Computed properties of CdPbPCl (P3m1)

This crystal was built from CdSnPCl (P3m1; itself made from GaSe by substitution) by replacing Sn by Pb.

Structure relaxed by rev-vdW-DF2 in the program Quantum ESPRESSO.

Computing times, on virtual CPUs of a shared server
Method | k-points | One run
rev-vdW-DF2 (Quantum ESPRESSO) | 14×14×2 | 1.7 min on 8 CPUs
r2SCAN (VASP) | 14×14×2 | not given
One run is the wall time to compute the 8-atom cell from scratch, at fixed geometry with those k-points, plus any analysis of its bands, orbitals and charges, which differs between methods.

A machine-learned potential finds that this structure, once disturbed, distorts and gains at least 117 meV per atom. The density of states is a broadened average over interpolated bands, and can be 20% or more from the value at the Fermi level itself. The formation energy's elemental references include orthorhombic P.

The crystal is trigonal (P3m1). Its primitive cell in POSCAR format:
CdPbPCl
1.0
3.4186 0 0
-1.7093 2.9606 0
0 0 20.0273
P Cl Cd Pb
2 2 2 2
Direct
0.6667 0.3333 0.2156
0.3333 0.6667 0.2777
0.6667 0.3333 0.8251
0.3333 0.6667 0.6776
0 0 0.0904
0.6667 0.3333 0.4112
0 0 0.927
0.6667 0.3333 0.5755

Property | rev-vdW-DF2
Formation energy (eV/atom) | −0.215
Volume per atom (Å³) | 25.34
Density of states at E_F (states/eV per atom) | 0.26

It has no band gap in rev-vdW-DF2, and the states at the Fermi level are mainly Pb p and Cl p. Local-orbital LDA in the program CP2K disagrees on the volume per atom, giving 23.23 Å³.